Crystal record: Sm2Fe2In (P4/mbm)

The starting structure is that of Sm2Rh2Cd (P4/mbm), with Rh replaced by Fe, and Cd replaced by In.

VASP relaxed the atoms and the lattice in PBE, with PBE PAW potentials (Fe_pv, In_d, Sm_3), a 520 eV cutoff, Gaussian smearing of 0.1 eV and 4×4×7 k-points along the computed cell's own vectors. The spins are collinear and spin–orbit coupling is left out, so no moment has an orbital part. An atom's moment is the part within a sphere round it, so the atoms' moments needn't add up to the cell's. In a test, such moments on V to Ni lay typically 0.2 to 0.4 μB from measured ordered moments. In a test, a search of spin orders like the one below ended with antiparallel spins for three in four known antiferromagnets, and with parallel ones for seven in eight ferromagnets.

Computing times, on virtual CPUs of a shared Intel Xeon server
Method | k-points | Work | Runs | Total CPU time
PBE (VASP) | 4×4×7 | 1 cell of 10 atoms, relaxed | 7 | 6.4 h
A total includes any relaxation, mostly from another method's geometry, and further runs for band edges, spin states, other properties or references, whose cells and meshes can differ.

The 4f electrons of Sm are frozen in the core, as in Sm³⁺, so no computed moment includes theirs. By Hund's rules the free ion has 0.71 μB, from spin and orbit together, and a crystal's field can lower that. The PBE formation energy is against the pure elements, each relaxed by the same method, and has no fitted corrections. In a test on known compounds, such values lay typically 0.05 eV per atom from measured enthalpies, and over 0.18 in one case of ten. It doesn't show whether the crystal is stable against other compounds.

Net spin moment of the 10-atom cell, without the 4f electrons of Sm: PBE gives 6.51 μB
Formation energy: PBE gives −0.104 eV/atom
Volume: PBE gives 21.81 Å³ per atom

In PBE the state given has parallel spins, and no gap or one of under 0.1 eV. Its spins started with sizes of 3 μB on Fe. The crystal was first relaxed from a start with parallel spins, and two other patterns of signs were then tried at that geometry. The first state is the one given. The nearest other had antiparallel spins that cancel, and lay 32 meV per atom of Fe above it. An order that wasn't tried may lie lower. The relaxation kept the symmetry of the atoms and their starting spins. Any distortions of under 0.02 Å were then averaged out.

The crystal is tetragonal, P4/mbm (No. 127), with a = 7.253 Å, c = 4.145 Å. These and the sites are of the conventional cell, and the computed one has 10 atoms.

Element | Site | Position | Spin moment in PBE, without the 4f electrons of Sm (μB)
Fe | 4g | 0.3924, 0.1076, 0 | 2.01
In | 2a | 0, 0, 0 | −0.06
Sm | 4h | 0.1808, 0.3192, 1/2 | −0.20